Computed properties of Ce2N2S (P-3m1)

Ce2N2S was derived from Ce2N2Se (P-3m1) by replacing Se by S.

Our DFT code relaxed the cell in HSE06, with our DFT code's soft PAW datasets, plane waves to 420 eV, Gaussian smearing of 0.02 eV, and energies, forces and stresses corrected to twice the k-points along each axis by r2SCAN's change. That geometry also served for r2SCAN+D3(BJ)-ATM+SOC (our DFT code) and PBEsol+SOC (GPAW). A copy was also relaxed with r2SCAN (our DFT code).

Computing times, on virtual CPUs of a shared Intel Xeon server
Method | k-points | One run
HSE06 (our DFT code) | 6×6×3 | 3.7 min on 1 CPU
r2SCAN (our DFT code) | 7×7×4 | 46 s on 1 CPU
PBEsol+SOC (GPAW) | 7×7×4 | not given
MGGAC (VASP) | 7×7×4 | not given
r2SCAN+D3(BJ)-ATM+SOC (our DFT code) | 7×7×4 | 9.2 min on 1 CPU
DD-RSH-CAM (VASP) | 4×4×2 | not given
RPA@r2SCAN (VASP) | n/a | not given
One run is the wall time to compute the 5-atom cell from scratch, at fixed geometry with those k-points, plus any analysis of its bands, orbitals and charges, which differs between methods. One run of DD-RSH-CAM (VASP) leaves out the run for its permittivity. Semilocal runs correct the energies, forces and stresses of HSE06 (our DFT code) for a coarse k-mesh, and a single run's time leaves them out. The RPA's time for a cell covers about twenty starts of its program, on the primitive cell and several k-meshes, which count as one run.

The formation energy's elemental references include the S8 molecule.

The crystal is trigonal (P-3m1). Its primitive cell in extended XYZ format, in Å:
5
Lattice="-1.9352 -3.3518 0 3.8703 0 0 0 0 6.6856" pbc="T T T"
N 1.935 -1.117 4.198
N 0 -2.235 2.487
S 0 0 0
Ce 1.935 -1.117 1.941
Ce 0 -2.235 4.744

Ce has 4 N at 2.26 to 2.30 and 3 S at 2.96 Å.

Property | Method and value
Band gap (eV) | HSE06 gives 2.05, r2SCAN gives 1.09, r2SCAN+D3(BJ)-ATM+SOC gives 1.12, PBEsol+SOC gives 0.85
Formation energy (eV/atom) | HSE06 gives −1.980, r2SCAN gives −1.969
Volume per atom (Å³) | HSE06 gives 17.35, r2SCAN gives 17.79
Harmonic-mean electron mass (m_e) | r2SCAN gives 3.753
Highest TO phonon at Γ (cm⁻¹) | HSE06 gives 516, r2SCAN gives 481

In HSE06 the gap is indirect.

At 0 K, HSE06 finds no imaginary vibration at the zone centre. The RPA's numerical error is about 5 meV per atom in a crystal with a clear gap and 15 in one without, or at times three times that, so it doesn't resolve smaller differences. In RPA@r2SCAN (VASP), at the HSE06 geometry, this crystal's formation energy from the elements is −1.901 eV/atom.